Monoclinic Pt5Cu7 from first principles

Pt5Cu7 was modelled from Pt5Pd7 (Cm) by replacing Pd by Cu.

Method
Structure relaxed by PBEsol in the program VASP. Also run on that structure: r2SCAN (VASP). Relaxed separately: the machine-learned potential SevenNet-0.

Computing times, on virtual CPUs of a shared Intel Xeon server
Method | k-points | One run
PBEsol (VASP) | 8×8×4 | 2.5 min on 8 CPUs
r2SCAN (VASP) | 8×8×4 | 13 min on 12 CPUs
SevenNet-0 | n/a | under 1 s on 1 CPU
One run is the wall time to compute the 12-atom cell from scratch, at fixed geometry with those k-points, plus any analysis of its bands, orbitals and charges, which differs between methods.

The density of states is a broadened average over interpolated bands, and can be 20% or more from the value at the Fermi level itself.

Structure
The crystal is monoclinic (Cm). Its primitive cell in extended XYZ format, in Å:
12
Lattice="5.6102 -1.8708 -0.0046 5.6102 1.8708 -0.0046 -3.7532 0 7.4361" pbc="T T T"
Cu 7.473 0 7.407
Cu -1.92 0 5.518
Cu 0.018 0 3.727
Cu 1.861 0 1.91
Cu 1.866 0 5.51
Cu 3.684 0 3.77
Cu 7.508 0 3.748
Pt 0.01 0 7.414
Pt 5.648 0 1.953
Pt 3.649 0 7.371
Pt 5.621 0 5.469
Pt 9.307 0 1.942

Properties
Property | Method and value
Formation energy (eV/atom) | PBEsol gives −0.099, SevenNet-0 gives −0.090
Volume per atom (Å³) | PBEsol gives 13.00, SevenNet-0 gives 13.47
Bulk modulus (GPa) | SevenNet-0 gives 178
Density of states within 0.4 eV of E_F (states/eV per atom) | PBEsol gives 0.63, r2SCAN gives 0.57

It has no band gap in PBEsol, and the states at the Fermi level are mainly Pt d and Cu d.

Stability
At 0 K, SevenNet-0 finds no imaginary vibration in a supercell of 48 atoms.